Relaxed structures: MoFeAl

In MoFeAl, every Al atom was replaced by Zn, Ga or In. Each began in the structure of MoFeAl, and the atoms and the lattice relaxed within its symmetry.

MoFeIn (I4mm), held on the lattice of MoFeAl, spin-polarized, relaxed in PBEsol (GPAW):
{"group": "I4mm", "cell": {"a": 2.838, "c": 9.621}, "sites": [["Fe", "2a", 0, 0, 0.3249], ["In", "2a", 0, 0, 0.99], ["Mo", "2a", 0, 0, 0.685]]}
